Relaxed structures from a DFT study of interstitial Pd in SnO (P4/nmm)

They can include metastable forms and reference structures, such as a clean host or a free molecule. Learned potentials proposed many of the starting structures, and made any amorphous part.

A periodic cell (O24PdSn24, charge +2), relaxed in r2SCAN+rVV10:
49
Lattice="7.5891 -3.7946 4.7668 3.7946 7.5891 -4.7668 -3.7946 7.5891 4.7668" pbc="T T T"
Sn 2.838 2.804 -1.212
Sn 2.861 6.617 -1.097
Sn 2.827 10.463 -1.071
Sn 6.57 6.755 -0.876
O 0.869 2.757 -0.11
O 4.854 2.826 -0.098
O 10.237 4.8 -0.1
O 8.479 2.852 0.025
O 2.866 4.631 -0.004
O 6.642 4.812 -0.006
O 0.971 6.575 0.005
O 2.825 8.538 0.001
O 8.487 6.75 0.109
O 0.936 10.458 0.059
O 4.681 6.63 0.164
O 4.651 10.485 0.156
O 6.579 8.586 0.459
Sn 5.003 0.92 0.895
Sn 0.549 0.991 1.078
Sn 0.97 4.668 1.135
Sn 4.724 4.638 1.179
Sn 8.447 4.749 1.184
Sn 0.952 8.507 1.159
Sn 0.909 12.399 1.165
Sn 4.6 8.544 1.341
Pd 2.818 1.007 2.125
Sn 2.914 6.488 3.521
Sn 2.896 10.519 3.512
Sn 6.508 -0.863 3.568
Sn 6.632 2.797 3.644
Sn 6.67 6.611 3.628
Sn -0.989 6.66 3.593
Sn 6.549 10.419 3.572
Sn 2.795 2.79 3.927
O -0.78 8.528 4.586
O 2.95 8.477 4.551
O 1.021 6.604 4.659
O -2.959 6.772 4.731
O 6.621 8.555 4.737
O 6.654 0.925 4.792
O 6.679 4.69 4.76
O -0.999 4.846 4.801
O 4.767 6.563 4.754
O 4.761 2.809 4.865
O 2.874 4.683 4.856
Sn 4.749 8.502 5.87
Sn 4.802 4.742 5.961
Sn 0.899 4.841 5.973
Sn 4.817 0.974 6.083

A periodic cell (O24PdSn24), relaxed in r2SCAN+rVV10:
49
Lattice="7.5891 -3.7946 4.7668 3.7946 7.5891 -4.7668 -3.7946 7.5891 4.7668" pbc="T T T"
Sn 2.853 2.954 -1.407
Sn 2.911 6.636 -1.099
Sn 2.928 10.404 -1.109
Sn 6.603 6.629 -0.755
O 0.902 2.895 -0.282
O 4.765 2.889 -0.224
O 2.853 4.685 -0.032
O 0.967 6.61 -0.003
O 2.876 8.51 0.037
O 0.992 10.438 0.003
O 6.67 4.707 0.149
O 8.559 6.628 0.209
O 4.698 6.573 0.256
O 4.686 10.464 0.255
O 6.613 8.521 0.539
Sn 0.96 0.977 0.733
Sn 4.751 0.973 0.787
Sn 0.971 4.661 1.095
Sn 0.98 12.414 1.07
Sn 4.67 4.591 1.213
Sn 8.623 4.675 1.217
Sn 0.98 8.525 1.155
Sn 4.635 8.52 1.392
Pd 2.824 0.935 2.381
Sn -0.907 6.574 3.371
Sn 6.484 -0.861 3.547
Sn 2.895 6.551 3.539
Sn 6.58 10.4 3.507
Sn 2.895 10.526 3.534
Sn 6.679 6.609 3.635
Sn 6.593 2.832 3.689
Sn 2.817 2.83 4.019
O -0.939 8.57 4.228
O -2.856 6.634 4.505
O 6.607 -2.848 4.627
O 0.961 6.63 4.573
O 2.864 8.54 4.602
O -0.933 4.79 4.689
O 4.749 6.625 4.75
O 6.636 8.538 4.721
O 4.753 10.437 4.741
O 6.599 0.944 4.802
O 6.664 4.75 4.823
O 2.839 4.771 4.898
O 4.761 2.868 4.994
Sn 4.719 8.544 5.856
Sn 4.773 4.813 6.005
Sn 0.853 4.884 5.964
Sn 4.827 0.926 6.143

A periodic cell (O24PdSn24, charge +1, atomic moments summing to 0.9 μB), relaxed in r2SCAN+rVV10:
49
Lattice="7.5891 -3.7946 4.7668 3.7946 7.5891 -4.7668 -3.7946 7.5891 4.7668" pbc="T T T"
Sn 2.85 2.908 -1.338
Sn 2.902 6.634 -1.114
Sn 2.902 10.424 -1.113
Sn 6.603 6.592 -0.805
O 0.894 2.873 -0.226
O 4.772 2.858 -0.173
O 2.854 4.682 -0.029
O 0.967 6.609 -0.014
O 2.878 8.522 0.02
O 0.984 10.439 0.01
O 6.664 4.703 0.126
O 4.711 6.579 0.212
O 8.537 6.637 0.166
O 4.7 10.479 0.202
O 6.625 8.536 0.427
Sn 0.888 0.976 0.799
Sn 4.817 0.957 0.832
Sn 0.962 4.682 1.097
Sn 0.959 12.392 1.106
Sn 4.677 4.607 1.209
Sn 8.603 4.684 1.213
Sn 0.978 8.522 1.153
Sn 4.662 8.532 1.337
Pd 2.831 0.947 2.371
Sn -0.942 6.594 3.446
Sn 2.901 6.564 3.534
Sn 6.579 10.391 3.524
Sn 2.9 10.504 3.538
Sn 6.499 -0.873 3.551
Sn 6.683 6.614 3.618
Sn 6.608 2.836 3.656
Sn 2.819 2.888 3.96
O -0.942 8.552 4.364
O 6.588 -2.843 4.635
O -2.88 6.647 4.581
O 0.961 6.639 4.603
O 2.891 8.531 4.614
O -0.947 4.795 4.724
O 4.761 6.621 4.743
O 6.641 8.533 4.729
O 6.604 0.948 4.779
O 6.672 4.74 4.793
O 4.751 10.431 4.759
O 4.749 2.873 4.931
O 2.848 4.781 4.886
Sn 4.745 8.529 5.876
Sn 4.797 4.806 5.984
Sn 0.867 4.872 5.963
Sn 4.812 0.947 6.082

A periodic cell (O24PdSn24, charge +2), relaxed in r2SCAN+rVV10:
49
Lattice="7.5891 -3.7946 4.7668 3.7946 7.5891 -4.7668 -3.7946 7.5891 4.7668" pbc="T T T"
Sn 2.845 2.879 -1.303
Sn 2.896 6.636 -1.125
Sn 2.882 10.435 -1.112
Sn 6.6 6.572 -0.848
O 0.893 2.856 -0.183
O 4.766 2.828 -0.138
O 8.545 2.843 0.007
O 2.865 4.68 -0.034
O 0.967 6.602 -0.027
O 2.884 8.529 0.011
O 0.979 10.44 0.019
O 6.653 4.702 0.1
O 8.51 6.645 0.135
O 4.725 6.588 0.182
O 4.706 10.492 0.166
O 6.628 8.555 0.363
Sn 4.852 0.943 0.868
Sn 0.851 0.983 0.864
Sn 0.961 4.697 1.094
Sn 0.976 8.516 1.142
Sn 0.956 12.379 1.123
Sn 4.681 4.618 1.205
Sn 8.578 4.693 1.219
Sn 4.677 8.538 1.311
Pd 2.841 0.947 2.361
Sn -0.966 6.608 3.486
Sn 2.907 6.574 3.533
Sn 2.902 10.483 3.543
Sn 6.509 -0.881 3.554
Sn 6.619 2.832 3.628
Sn 6.687 6.62 3.616
Sn 6.584 10.395 3.553
Sn 2.812 2.911 3.915
O -0.949 8.54 4.442
O 0.954 6.648 4.621
O -2.891 6.67 4.644
O 2.905 8.522 4.633
O 6.583 -2.825 4.666
O -0.953 4.804 4.741
O 4.771 6.615 4.743
O 6.654 8.536 4.737
O 6.606 0.944 4.765
O 6.676 4.725 4.766
O 4.738 2.872 4.877
O 2.854 4.777 4.867
Sn 4.768 8.52 5.885
Sn 4.798 0.962 6.04
Sn 4.812 4.795 5.962
Sn 0.877 4.864 5.959

A periodic cell (O24PdSn24, charge +2), relaxed in r2SCAN+rVV10:
49
Lattice="7.5891 -3.7946 4.7668 3.7946 7.5891 -4.7668 -3.7946 7.5891 4.7668" pbc="T T T"
Pd 2.796 6.638 -3.04
Sn 2.816 2.93 -1.102
Sn 6.568 6.651 -1.138
Sn 2.827 10.38 -1.12
Sn 2.797 6.658 -0.634
O 0.907 2.861 0.016
O 4.707 2.887 0.041
O 6.621 4.754 0.004
O 6.624 8.532 -0.006
O 4.729 10.425 0.01
O 0.903 10.454 0.002
O 2.814 4.749 0.237
O 0.889 6.668 0.244
O 4.728 6.656 0.19
O 2.828 8.573 0.222
Sn 0.941 0.937 1.048
Sn 8.547 4.761 1.03
Sn 0.948 12.372 1.045
Sn 4.706 0.955 1.139
Sn 4.808 8.615 1.244
Sn 0.84 4.674 1.289
Sn 4.806 4.7 1.273
Sn 0.841 8.648 1.283
Sn 6.619 10.448 3.401
Sn 6.641 -0.898 3.547
Sn -0.932 6.655 3.53
Sn 2.821 2.839 3.604
Sn 6.621 6.623 3.58
Sn 2.813 6.653 3.6
Sn 2.754 10.473 3.572
Sn 6.653 2.864 3.67
O 6.647 -2.836 4.568
O -2.838 6.648 4.579
O 6.632 8.552 4.595
O 4.697 10.463 4.561
O 4.727 -0.943 4.693
O -0.952 4.733 4.697
O 2.823 4.756 4.73
O 0.923 6.658 4.75
O 4.71 6.671 4.738
O -0.96 8.57 4.708
O 2.812 8.577 4.73
O 6.637 0.954 4.772
O 4.717 2.848 4.753
O 6.616 4.774 4.793
Sn 4.707 8.566 5.813
Sn 4.731 0.944 5.892
Sn 0.92 4.766 5.876
Sn 4.696 4.762 5.903

A periodic cell (O24PdSn24, charge +1, atomic moments summing to 0.9 μB), relaxed in r2SCAN+rVV10:
49
Lattice="7.5891 -3.7946 4.7668 3.7946 7.5891 -4.7668 -3.7946 7.5891 4.7668" pbc="T T T"
Sn 2.835 2.815 -1.226
Sn 2.854 6.607 -1.097
Sn 2.841 10.463 -1.082
Sn 6.578 6.751 -0.861
O 0.867 2.775 -0.128
O 4.854 2.85 -0.127
O 10.239 4.782 -0.145
O 8.483 2.852 0.019
O 2.854 4.629 0.007
O 6.653 4.807 0.016
O 0.976 6.584 0.032
O 2.827 8.532 -0.009
O 8.502 6.739 0.124
O 0.948 10.461 0.055
O 4.677 6.615 0.167
O 4.651 10.481 0.176
O 6.577 8.573 0.488
Sn 4.987 0.934 0.889
Sn 0.577 0.978 1.039
Sn 0.966 4.659 1.148
Sn 4.719 4.628 1.186
Sn 8.481 4.743 1.181
Sn 0.967 8.514 1.171
Sn 0.916 12.41 1.15
Sn 4.593 8.534 1.345
Pd 2.818 1.008 2.164
Sn 2.91 6.488 3.523
Sn 6.539 10.405 3.548
Sn 2.899 10.525 3.505
Sn 6.507 -0.855 3.553
Sn 6.667 6.599 3.643
Sn -0.968 6.665 3.565
Sn 6.632 2.811 3.663
Sn 2.795 2.789 3.949
O 2.946 8.486 4.52
O 1.027 6.603 4.645
O -0.803 8.537 4.566
O -2.961 6.743 4.681
O 6.61 8.542 4.736
O 6.648 0.936 4.801
O 6.682 4.705 4.804
O -0.995 4.852 4.787
O 4.757 6.56 4.758
O 4.761 2.816 4.893
O 2.859 4.688 4.87
Sn 4.729 8.507 5.855
Sn 4.786 4.749 5.98
Sn 0.884 4.854 5.972
Sn 4.82 0.965 6.108

A periodic cell (O24PdSn24, charge +1, atomic moments summing to 0.8 μB), relaxed in r2SCAN+rVV10:
49
Lattice="7.5891 -3.7946 4.7668 3.7946 7.5891 -4.7668 -3.7946 7.5891 4.7668" pbc="T T T"
Sn 6.673 6.668 -1.121
Sn 2.886 10.445 -1.127
Sn 2.858 2.845 -1.036
Sn 2.882 6.651 -1.041
O 4.785 2.863 0.019
O 6.669 4.738 -0.03
O 0.968 10.445 -0.017
O 2.877 0.956 0.087
O 4.789 6.649 0.058
O 8.546 6.635 0.072
O 2.877 8.562 0.052
O 0.953 2.856 0.183
O 2.899 4.743 0.196
O 0.967 6.662 0.171
Sn 4.832 0.958 1.139
Sn 8.563 4.685 1.114
Sn 0.929 12.356 1.097
Sn 0.955 0.929 1.226
Sn 4.832 4.74 1.21
Sn 0.964 8.593 1.204
Sn 4.777 8.57 1.166
Sn 0.97 4.755 1.348
Pd 8.584 0.958 3.042
Sn 2.796 6.597 3.49
Sn 6.755 6.569 3.477
Sn 2.779 10.517 3.49
Sn 6.752 10.547 3.472
Sn -0.934 6.677 3.636
Sn 6.64 -0.92 3.706
Sn 6.649 2.841 3.713
Sn 2.891 2.858 3.65
O 4.775 6.64 4.52
O 6.706 8.559 4.506
O 4.772 10.471 4.513
O 2.857 8.55 4.555
O 2.863 4.79 4.741
O 6.677 -2.838 4.77
O 2.877 0.97 4.788
O 0.982 2.872 4.785
O 4.751 2.893 4.841
O -0.93 4.773 4.778
O 6.689 4.769 4.77
O -2.834 6.677 4.756
O 0.976 6.666 4.751
O 6.634 0.965 4.943
Sn 4.795 8.558 5.405
Sn 0.98 4.784 5.92
Sn 4.764 4.842 5.88
Sn 4.738 0.97 5.994

A periodic cell (O50PdSn50, charge +1, atomic moments summing to 0.9 μB), relaxed in r2SCAN+rVV10:
101
Lattice="0 -11.3837 4.7668 -7.5891 3.7946 9.5336 -11.3837 3.7946 -4.7668" pbc="T T T"
Sn -12.346 -0.939 -1.145
Sn -8.56 -0.949 -1.134
Sn -12.28 2.841 -1.102
Sn -8.54 2.794 -0.832
O -10.488 -4.739 -0.212
O -8.555 -2.89 -0.053
O -12.363 -2.851 -0.03
O -4.757 -2.848 -0.022
O -10.44 -0.982 0.028
O -6.672 -0.982 0.027
O -2.872 -0.953 -0.041
O -12.324 0.922 0.046
O -4.777 0.928 0.034
O -14.202 2.834 -0.002
O -8.543 0.91 0.123
O -10.439 2.809 0.186
Sn -10.523 -6.635 0.815
Sn -10.444 -2.924 1.104
Sn -6.669 -2.914 1.114
Sn -2.857 -2.838 1.127
Sn -2.854 0.945 1.115
Sn -14.232 0.942 1.173
Sn -14.224 4.729 1.159
Sn -10.49 0.866 1.26
Sn -6.606 0.866 1.267
Pd -8.573 -6.644 2.373
Sn -1.051 -8.474 3.492
Sn -12.353 -0.952 3.622
Sn -4.734 -0.965 3.632
Sn -12.349 2.844 3.613
Sn -8.554 2.839 3.624
Sn -16.115 2.865 3.611
Sn -4.826 -8.523 3.665
Sn -12.281 -4.767 3.654
Sn -4.802 -4.747 3.667
Sn -8.549 -0.955 3.651
Sn -8.542 -4.694 3.932
O -1.012 -10.43 4.609
O -18.062 6.647 4.561
O -2.887 -8.529 4.739
O -6.644 2.83 4.747
O -16.126 4.799 4.722
O -12.334 4.767 4.735
O -12.295 -6.656 4.806
O -4.786 -6.635 4.818
O -14.205 -4.763 4.754
O -2.875 -4.744 4.762
O -12.341 -2.843 4.785
O -4.752 -2.836 4.814
O -14.242 -0.941 4.769
O -10.457 -0.947 4.78
O -6.642 -0.949 4.783
O -8.554 0.943 4.771
O -4.733 0.925 4.785
O -16.131 0.979 4.767
O -12.353 0.953 4.767
O -14.236 2.884 4.781
O -10.451 2.85 4.772
O -10.448 -4.723 4.943
O -8.548 -2.817 4.904
O -6.642 -8.563 4.966
O -6.643 -4.714 4.954
O -8.541 -6.64 5.19
Sn -2.852 -6.64 5.92
Sn -14.245 -2.851 5.898
Sn -14.239 0.968 5.92
Sn -10.456 0.958 5.915
Sn -6.644 0.954 5.922
Sn -18.018 4.812 5.866
Sn -14.24 4.812 5.877
Sn -10.504 -2.783 6.013
Sn -6.595 -2.777 6.029
Sn -10.495 -6.652 6.105
Sn -6.59 -6.635 6.119
Sn -16.127 -4.783 8.191
Sn -16.144 -0.899 8.178
Sn -12.275 -4.772 8.287
Sn -12.288 -0.874 8.276
Sn -8.619 2.788 8.262
Sn -4.728 -8.565 8.376
Sn -8.528 -4.718 8.391
Sn -4.743 -4.721 8.384
Sn -8.522 -0.932 8.361
Sn -12.377 2.851 8.376
O -16.143 -2.837 9.131
O -14.224 -0.941 9.346
O -14.21 -4.723 9.358
O -12.313 -2.818 9.416
O -4.744 -6.654 9.504
O -8.547 -6.631 9.531
O -10.434 -4.718 9.523
O -6.639 -4.725 9.543
O -8.54 -2.815 9.537
O -10.437 -0.92 9.486
O -6.631 -0.905 9.526
O -8.55 0.968 9.503
Sn -14.183 -2.829 10.387
Sn -10.453 -6.626 10.678
Sn -6.644 -6.648 10.658
Sn -10.448 -2.808 10.651
Sn -6.637 -2.808 10.687

A periodic cell (O50PdSn50), relaxed in r2SCAN+rVV10:
101
Lattice="0 -11.3837 4.7668 -7.5891 3.7946 9.5336 -11.3837 3.7946 -4.7668" pbc="T T T"
Sn -12.365 -0.932 -1.142
Sn -8.559 -0.913 -1.123
Sn -12.266 2.843 -1.081
Sn -8.549 2.825 -0.768
O -10.485 -4.701 -0.266
O -8.56 -2.855 -0.071
O -12.383 -2.846 -0.035
O -4.753 -2.833 -0.036
O -10.455 -0.975 0.016
O -6.663 -0.967 0.027
O -2.863 -0.941 -0.048
O -14.204 2.834 0.014
O -12.337 0.913 0.059
O -4.767 0.929 0.055
O -8.551 0.91 0.166
O -10.469 2.801 0.251
Sn -10.463 -6.625 0.75
Sn -10.441 -2.924 1.081
Sn -6.681 -2.915 1.093
Sn -2.861 -2.829 1.119
Sn -2.821 0.947 1.106
Sn -14.239 0.945 1.189
Sn -14.224 4.732 1.164
Sn -10.502 0.85 1.282
Sn -6.6 0.859 1.289
Pd -8.593 -6.657 2.391
Sn -1.061 -8.464 3.479
Sn -12.356 -0.956 3.627
Sn -4.729 -0.965 3.638
Sn -12.355 2.849 3.614
Sn -8.56 2.833 3.63
Sn -16.125 2.866 3.604
Sn -4.851 -8.523 3.688
Sn -12.265 -4.769 3.672
Sn -4.824 -4.753 3.699
Sn -8.554 -0.983 3.652
Sn -8.542 -4.737 3.989
O -18.063 6.63 4.503
O -0.992 -10.418 4.576
O -2.89 -8.535 4.738
O -16.137 4.788 4.699
O -12.338 4.773 4.729
O -12.301 -6.653 4.817
O -4.786 -6.643 4.84
O -14.211 -4.762 4.755
O -2.887 -4.744 4.786
O -12.347 -2.834 4.796
O -4.756 -2.821 4.824
O -10.461 -0.95 4.781
O -14.25 -0.935 4.778
O -6.647 -0.949 4.778
O -8.564 0.934 4.759
O -4.737 0.925 4.79
O -16.135 0.99 4.771
O -12.354 0.951 4.764
O -6.652 2.83 4.754
O -14.24 2.887 4.775
O -10.456 2.851 4.777
O -8.549 -2.821 4.93
O -6.632 -8.571 5.028
O -10.468 -4.725 5.002
O -6.624 -4.718 5.021
O -8.542 -6.644 5.297
Sn -18.027 4.834 5.837
Sn -2.853 -6.651 5.927
Sn -14.249 -2.854 5.899
Sn -6.656 0.947 5.916
Sn -14.239 0.983 5.923
Sn -10.459 0.955 5.914
Sn -14.26 4.833 5.858
Sn -10.505 -2.779 6.032
Sn -6.601 -2.767 6.045
Sn -10.517 -6.654 6.158
Sn -6.573 -6.642 6.178
Sn -16.134 -4.805 8.13
Sn -16.146 -0.851 8.123
Sn -8.624 2.799 8.234
Sn -12.291 -4.761 8.277
Sn -12.298 -0.871 8.265
Sn -4.729 -8.567 8.38
Sn -8.542 -4.708 8.403
Sn -4.748 -4.714 8.389
Sn -8.54 -0.934 8.357
Sn -12.377 2.871 8.377
O -16.152 -2.825 8.998
O -14.233 -4.741 9.309
O -14.242 -0.906 9.301
O -12.338 -2.811 9.4
O -4.749 -6.652 9.5
O -8.553 -6.629 9.528
O -10.449 -4.71 9.524
O -6.647 -4.713 9.543
O -8.557 -2.812 9.541
O -10.451 -0.921 9.49
O -6.647 -0.904 9.514
O -8.569 0.973 9.478
Sn -14.259 -2.822 10.332
Sn -6.651 -6.638 10.649
Sn -10.486 -2.803 10.648
Sn -10.467 -6.616 10.671
Sn -6.653 -2.793 10.684

A periodic cell (O24PdSn24), relaxed in r2SCAN+rVV10:
49
Lattice="7.5891 -3.7946 4.7668 3.7946 7.5891 -4.7668 -3.7946 7.5891 4.7668" pbc="T T T"
Sn 2.854 2.859 -1.328
Sn 2.851 6.68 -1.247
Sn 6.651 6.722 -1.14
Sn 2.903 10.425 -1.103
O 0.923 2.853 -0.176
O 4.78 2.858 -0.168
O 2.849 4.77 -0.167
O 6.665 4.77 -0.101
O 0.927 6.666 -0.103
O 4.733 6.668 -0.052
O 2.848 8.515 0.002
O 0.967 10.433 -0.014
O 4.711 10.42 0.249
O 6.654 8.506 0.254
Sn 0.94 0.944 1.039
Sn 4.763 0.958 1.067
Sn 8.536 4.734 1.091
Sn 0.957 4.757 1.054
Sn 4.772 4.753 1.063
Sn 0.951 8.515 1.12
Sn 0.944 12.351 1.111
Sn 4.665 8.438 1.274
Pd 2.852 2.85 1.686
Sn 6.598 -0.936 3.523
Sn -0.924 6.602 3.531
Sn 2.87 10.432 3.51
Sn 6.568 2.861 3.618
Sn 2.849 6.552 3.632
Sn 6.634 6.626 3.612
Sn 6.626 10.409 3.569
Sn 2.838 2.834 4.089
O -0.936 8.526 4.596
O 6.613 -2.863 4.673
O 6.623 0.943 4.708
O -2.85 6.614 4.667
O 0.939 6.617 4.74
O 2.856 8.514 4.661
O 4.724 10.427 4.719
O 4.765 -0.933 4.765
O -0.937 4.75 4.761
O 6.63 4.756 4.78
O 4.746 6.619 4.783
O 6.624 8.536 4.755
O 4.772 2.846 4.992
O 2.841 4.756 5.009
Sn 4.71 8.547 5.875
Sn 4.852 0.871 6.032
Sn 0.864 4.829 6.043
Sn 4.813 4.805 6.046

A periodic cell (O24PdSn24), relaxed in r2SCAN+rVV10:
49
Lattice="7.5891 -3.7946 4.7668 3.7946 7.5891 -4.7668 -3.7946 7.5891 4.7668" pbc="T T T"
Sn 2.807 2.874 -1.269
Sn 6.608 6.701 -1.287
Sn 2.742 6.662 -1.174
Sn 2.817 10.438 -1.193
O 4.714 2.859 -0.197
O 6.604 4.82 -0.208
O 2.821 4.745 -0.086
O 4.685 6.694 -0.132
O 0.967 2.874 -0.045
O 6.617 8.526 -0.019
O 2.8 8.577 -0.022
O 0.918 10.441 -0.025
O 0.962 6.645 0.215
Sn 0.941 0.958 1.045
Sn 4.75 0.973 1.013
Sn 4.755 4.766 1.033
Sn 8.586 4.806 1.027
Sn 4.716 8.527 1.088
Sn 0.891 12.364 1.069
Sn 1.051 4.669 1.232
Sn 1.001 8.623 1.249
Pd 6.695 2.872 1.654
Sn 2.87 10.477 3.409
Sn -0.974 6.633 3.543
Sn 2.856 6.609 3.5
Sn 6.634 10.448 3.478
Sn 6.653 -0.843 3.575
Sn 2.878 2.841 3.628
Sn 6.63 6.552 3.585
Sn 6.629 2.836 4.051
O 6.652 -2.788 4.621
O 0.942 6.623 4.635
O -0.986 8.526 4.645
O 2.861 8.528 4.556
O 6.607 8.529 4.617
O 4.767 10.496 4.566
O 4.723 -0.901 4.654
O 0.942 2.855 4.715
O 2.849 4.745 4.731
O -0.982 4.762 4.729
O -2.891 6.646 4.679
O 4.724 6.612 4.715
O 6.644 0.925 4.978
O 4.714 2.825 4.967
O 6.627 4.754 4.964
Sn 0.929 4.777 5.842
Sn 4.77 8.518 5.809
Sn 4.65 0.858 6
Sn 4.652 4.821 6.004

A periodic cell (O24PdSn24, charge +1, atomic moments summing to 0.8 μB), relaxed in r2SCAN+rVV10:
49
Lattice="7.5891 -3.7946 4.7668 3.7946 7.5891 -4.7668 -3.7946 7.5891 4.7668" pbc="T T T"
Sn 2.786 2.799 -1.257
Sn 2.771 6.722 -1.264
Sn 6.741 6.752 -1.282
Sn 2.874 10.459 -1.108
O 6.697 4.761 -0.252
O 4.764 2.84 -0.227
O 2.845 4.755 -0.201
O 4.763 6.678 -0.244
O 2.859 0.988 -0.011
O 0.968 2.869 0.001
O 0.976 6.657 0.03
O 2.864 8.531 -0.014
O 0.989 10.442 0.075
O 4.742 10.43 0.088
Sn 4.784 4.763 0.642
Sn 4.757 1.038 1.132
Sn 8.506 4.764 1.1
Sn 4.762 8.479 1.125
Sn 0.976 0.986 1.165
Sn 1.03 4.753 1.155
Sn 1.025 8.53 1.225
Sn 0.983 12.365 1.185
Pd 4.785 4.766 3.064
Sn 2.949 10.36 3.492
Sn 6.652 -0.912 3.644
Sn 6.676 10.442 3.64
Sn 6.645 2.843 3.728
Sn 2.837 2.874 3.722
Sn -0.91 6.648 3.656
Sn 2.839 6.637 3.718
Sn 6.679 6.658 3.738
O 6.654 -2.819 4.786
O 4.75 -0.913 4.765
O 2.877 0.953 4.783
O -0.924 4.763 4.799
O -2.818 6.665 4.796
O 2.877 8.561 4.782
O 6.673 8.566 4.834
O 4.759 10.442 4.752
O 6.666 0.955 4.864
O 0.946 6.68 4.855
O 4.749 6.666 4.943
O 4.745 2.851 4.957
O 6.683 4.743 4.968
O 2.83 4.762 4.954
Sn 4.744 0.928 6.007
Sn 0.934 4.764 6.013
Sn 4.747 8.591 5.973
Sn 4.755 4.753 6.124

A periodic cell (O24PdSn24, charge +1, atomic moments summing to 0.8 μB), relaxed in r2SCAN+rVV10:
49
Lattice="7.5891 -3.7946 4.7668 3.7946 7.5891 -4.7668 -3.7946 7.5891 4.7668" pbc="T T T"
Pd 2.731 4.773 -2.131
Sn 6.554 6.68 -1.089
Sn 2.846 10.5 -1.135
Sn 2.801 6.962 -0.932
Sn 2.801 2.61 -0.843
O 0.854 10.48 -0.085
O 10.387 4.745 0.034
O 6.518 4.782 0.023
O 8.507 6.66 -0.001
O 2.795 12.374 0.015
O 6.623 8.572 0.067
O 2.835 0.823 0.25
O 0.929 2.762 0.218
O 4.716 2.767 0.169
O 0.961 6.727 0.184
O 4.649 6.748 0.152
O 2.809 8.726 0.186
O 2.827 4.673 0.252
Sn 0.83 12.374 0.929
Sn 8.482 4.745 1.121
Sn 0.831 8.675 1.237
Sn 0.819 0.856 1.273
Sn 4.83 0.878 1.276
Sn 0.955 4.759 1.29
Sn 4.703 4.764 1.259
Sn 4.773 8.653 1.259
Sn 6.611 6.594 3.464
Sn 6.599 10.56 3.47
Sn 2.812 6.615 3.579
Sn -0.949 6.666 3.637
Sn 2.693 10.504 3.605
Sn 6.681 -0.931 3.694
Sn 6.69 2.838 3.666
Sn 2.863 2.856 3.662
O 6.582 8.59 4.346
O 4.663 10.511 4.621
O 6.63 4.762 4.747
O 4.744 6.65 4.658
O -2.924 6.685 4.684
O 2.848 8.537 4.72
O 6.701 0.954 4.832
O 4.767 2.845 4.795
O 0.955 2.913 4.794
O 2.87 4.764 4.783
O 0.971 6.642 4.777
Sn 4.759 8.585 5.622
Sn 4.754 0.962 5.943
Sn 0.958 4.783 5.946
Sn 4.76 4.793 5.904

A periodic cell (O24PdSn24, charge +2), relaxed in HSE06:
49
Lattice="7.5891 -3.7946 4.7668 3.7946 7.5891 -4.7668 -3.7946 7.5891 4.7668" pbc="T T T"
Sn 2.836 2.8 -1.191
Sn 2.858 6.623 -1.091
Sn 2.828 10.461 -1.067
Sn 6.566 6.755 -0.878
O 0.864 2.759 -0.1
O 4.859 2.826 -0.088
O 10.241 4.802 -0.076
O 8.482 2.851 0.03
O 2.863 4.633 -0.004
O 6.64 4.818 -0.015
O 0.973 6.574 0.003
O 2.823 8.54 0
O 8.474 6.749 0.106
O 0.942 10.457 0.057
O 4.652 10.488 0.144
O 4.681 6.631 0.154
O 6.575 8.587 0.441
Sn 4.991 0.922 0.885
Sn 0.566 0.991 1.062
Sn 0.969 4.676 1.131
Sn 0.954 8.505 1.148
Sn 4.719 4.644 1.166
Sn 8.438 4.747 1.176
Sn 0.911 12.396 1.155
Sn 4.605 8.545 1.317
Pd 2.819 1.001 2.124
Sn 2.918 6.496 3.548
Sn 2.9 10.512 3.533
Sn 6.502 -0.859 3.594
Sn 6.674 6.606 3.639
Sn -0.989 6.662 3.607
Sn 6.548 10.417 3.588
Sn 6.635 2.798 3.652
Sn 2.794 2.785 3.924
O -0.772 8.526 4.59
O 2.945 8.477 4.58
O 1.023 6.608 4.668
O -2.963 6.775 4.733
O 6.625 8.554 4.738
O 6.654 0.929 4.795
O 2.875 4.671 4.84
O 6.682 4.686 4.76
O -1.002 4.846 4.799
O 4.776 6.564 4.759
O 4.757 2.806 4.852
Sn 4.801 4.735 5.938
Sn 4.757 8.505 5.866
Sn 0.899 4.837 5.951
Sn 4.805 0.975 6.062

A periodic cell (O24PdSn24, charge +1, net moment 1 μB), relaxed in HSE06:
49
Lattice="7.5891 -3.7946 4.7668 3.7946 7.5891 -4.7668 -3.7946 7.5891 4.7668" pbc="T T T"
Sn 2.848 2.902 -1.321
Sn 2.896 6.629 -1.105
Sn 2.899 10.426 -1.101
Sn 6.603 6.6 -0.817
O 0.892 2.868 -0.211
O 4.775 2.851 -0.163
O 2.854 4.678 -0.024
O 0.968 6.609 -0.017
O 2.882 8.52 0.013
O 0.986 10.438 0.009
O 6.663 4.714 0.104
O 4.716 6.579 0.198
O 8.528 6.638 0.156
O 4.704 10.48 0.192
O 6.622 8.535 0.419
Sn 0.891 0.978 0.814
Sn 4.812 0.956 0.842
Sn 0.958 4.689 1.084
Sn 0.983 8.522 1.131
Sn 0.962 12.39 1.087
Sn 4.679 4.613 1.192
Sn 8.591 4.69 1.202
Sn 4.668 8.531 1.32
Pd 2.835 0.945 2.371
Sn -0.944 6.604 3.461
Sn 6.583 10.398 3.548
Sn 6.503 -0.872 3.57
Sn 2.903 6.568 3.556
Sn 6.685 6.61 3.636
Sn 2.902 10.495 3.557
Sn 6.61 2.837 3.664
Sn 2.817 2.879 3.951
O -0.943 8.554 4.376
O 0.962 6.646 4.61
O -2.88 6.659 4.593
O 2.883 8.528 4.634
O 6.595 -2.838 4.661
O -0.944 4.802 4.725
O 4.763 6.615 4.748
O 6.643 8.534 4.727
O 6.599 0.951 4.774
O 6.67 4.736 4.797
O 4.753 10.431 4.765
O 4.742 2.87 4.916
O 2.847 4.767 4.865
Sn 0.871 4.869 5.946
Sn 4.754 8.527 5.862
Sn 4.791 4.796 5.965
Sn 4.803 0.948 6.061
